Relaxed structures: CaMg4Sn3

One point defect at a time was put into CaMg4Sn3: Mg vacancy; Ca-on-Sn antisite (8-fold site). The perfect cell has 32 atoms. Its lattice was held, and the atoms relaxed.

A neutral Mg vacancy in CaMg4Sn3 (P4/mmm), 32-atom cell, relaxed in r2SCAN:
{"group": "Imm2", "cell": {"a": 9.459, "b": 9.459, "c": 18.992}, "sites": [["Ca", "4c", 0.2459, 0.5, 0.2463], ["Ca", "4c", 0.2463, 0, 0.2562], ["Mg", "2a", 0, 0, 0.0907], ["Mg", "2a", 0, 0, 0.5848], ["Mg", "2a", 0, 0, 0.9098], ["Mg", "2b", 0, 0.5, 0.0878], ["Mg", "2b", 0, 0.5, 0.4035], ["Mg", "2b", 0, 0.5, 0.5901], ["Mg", "2b", 0, 0.5, 0.9128], ["Mg", "8e", 0.2458, 0.2452, 0.4107], ["Mg", "8e", 0.2477, 0.2514, 0.0893], ["Sn", "4c", 0.2484, 0.5, 0.4989], ["Sn", "4c", 0.2489, 0, 0.5], ["Sn", "4d", 0, 0.2275, 0.3257], ["Sn", "4d", 0, 0.2476, 0.6761], ["Sn", "4d", 0, 0.2509, 0.8238], ["Sn", "4d", 0, 0.2526, 0.1784]]}

A neutral Mg vacancy in CaMg4Sn3 (P4/mmm), 32-atom cell, relaxed in PBEsol:
{"group": "Imm2", "cell": {"a": 9.364, "b": 9.364, "c": 19.115}, "sites": [["Ca", "4c", 0.2458, 0.5, 0.752], ["Ca", "4c", 0.2487, 0.5, 0.2449], ["Mg", "2a", 0, 0, 0.092], ["Mg", "2a", 0, 0, 0.5857], ["Mg", "2a", 0, 0, 0.91], ["Mg", "2b", 0, 0.5, 0.0895], ["Mg", "2b", 0, 0.5, 0.4001], ["Mg", "2b", 0, 0.5, 0.5889], ["Mg", "2b", 0, 0.5, 0.9125], ["Mg", "8e", 0.2451, 0.2509, 0.0899], ["Mg", "8e", 0.247, 0.2462, 0.4106], ["Sn", "4c", 0.2479, 0, 0.5002], ["Sn", "4c", 0.2482, 0.5, 0.4988], ["Sn", "4d", 0, 0.2069, 0.3279], ["Sn", "4d", 0, 0.248, 0.6763], ["Sn", "4d", 0, 0.25, 0.8229], ["Sn", "4d", 0, 0.2527, 0.1819]]}

A neutral Ca-on-Sn antisite (8-fold site) in CaMg4Sn3 (P4/mmm), 32-atom cell, relaxed in r2SCAN:
{"group": "I4/mmm", "cell": {"a": 9.459, "c": 18.992}, "sites": [["Ca", "2a", 0, 0, 0], ["Ca", "4d", 0, 0.5, 0.25], ["Ca", "4e", 0, 0, 0.2277], ["Mg", "16n", 0, 0.246, 0.41], ["Mg", "16n", 0, 0.2688, 0.0976], ["Sn", "2b", 0, 0, 0.5], ["Sn", "4c", 0, 0.5, 0], ["Sn", "16m", 0.2481, 0.2481, 0.3238]]}

A neutral Ca-on-Sn antisite (8-fold site) in CaMg4Sn3 (P4/mmm), 32-atom cell, relaxed in PBEsol:
{"group": "I4/mmm", "cell": {"a": 9.364, "c": 19.115}, "sites": [["Ca", "2a", 0, 0, 0], ["Ca", "4d", 0, 0.5, 0.25], ["Ca", "4e", 0, 0, 0.231], ["Mg", "16n", 0, 0.2468, 0.4107], ["Mg", "16n", 0, 0.2672, 0.0981], ["Sn", "2b", 0, 0, 0.5], ["Sn", "4c", 0, 0.5, 0], ["Sn", "16m", 0.2468, 0.2468, 0.3228]]}
